CrV2CGe (Cmcm)

The starting structure is that of Cr3GeC (Cmcm), with the Cr on one of its sites replaced by V.

Method
VASP relaxed the atoms and the lattice in PBE, with PBE PAW potentials (C, V_pv, Cr_pv, Ge_d), a 520 eV cutoff, Gaussian smearing of 0.1 eV and 5×5×4 k-points along the computed cell's own vectors. The spins are collinear and spin–orbit coupling is left out, so no moment has an orbital part. An atom's moment is the part within a sphere round it, so the atoms' moments needn't add up to the cell's. In a test, such moments on V to Ni lay typically 0.2 to 0.4 μB from measured ordered moments. In a test, a search of spin orders like the one below ended with antiparallel spins for three in four known antiferromagnets, and with parallel ones for seven in eight ferromagnets.

Computing times, on virtual CPUs of a shared server
Method | k-points | Work | Runs | Total CPU time
PBE (VASP) | 5×5×4 | 1 cell of 20 atoms, relaxed | 10 | 6.2 h
A total includes any relaxation, mostly from another method's geometry, and further runs for band edges, spin states, other properties or references, whose cells and meshes can differ.

The PBE formation energy is against the pure elements, each relaxed by the same method, and has no fitted corrections. In a test on known compounds, such values lay typically 0.05 eV per atom from measured enthalpies, and over 0.18 in one case of ten. It doesn't show whether the crystal is stable against other compounds.

Structure
The crystal is orthorhombic (Cmcm). Its 20-atom cell in extended XYZ format, in Å:
20
Lattice="1.4613 -5.3685 0 5.8451 0 0 0 0 7.6609" pbc="T T T"
C 1.461 0 0
C 1.461 0 3.83
C 4.384 0 0
C 4.384 0 3.83
V 1.461 -4.037 7.274
V 2.923 -1.332 0.386
V 1.461 -4.037 4.217
V 2.923 -1.332 3.444
V 4.384 -4.037 7.274
V 5.845 -1.332 0.386
V 4.384 -4.037 4.217
V 5.845 -1.332 3.444
Cr 1.461 -0.425 5.746
Cr 2.923 -4.944 1.915
Cr 4.384 -0.425 5.746
Cr 5.845 -4.944 1.915
Ge 2.923 -2.524 5.746
Ge 1.461 -2.844 1.915
Ge 5.845 -2.524 5.746
Ge 4.384 -2.844 1.915

Spin moments in μB, in the same order of atoms:
PBE: 0.00 0.00 0.00 0.00 0.07 −0.07 0.07 −0.07 −0.07 0.07 −0.07 0.07 1.21 −1.21 −1.21 1.21 0.01 −0.01 −0.01 0.01

Results
Net spin moment of the 20-atom cell: PBE gives 0.00 μB
Formation energy: PBE gives −0.344 eV/atom
Volume: PBE gives 12.02 Å³ per atom

In PBE the state given has antiparallel spins that cancel, and no gap or one of under 0.1 eV. Its spins started with sizes of 3 μB on Cr. The cell was doubled to hold this order. The crystal was first relaxed from a start with parallel spins, and two other patterns of signs were then tried at that geometry. The lower lay 9 meV per atom of Cr below the first state, so it was relaxed in its turn and is the one given. The first had parallel spins, with a net moment of 3.91 μB for this cell. So small a difference leaves the true order open. The relaxation kept the symmetry of the atoms and their starting spins. Any distortions of under 0.02 Å were then averaged out.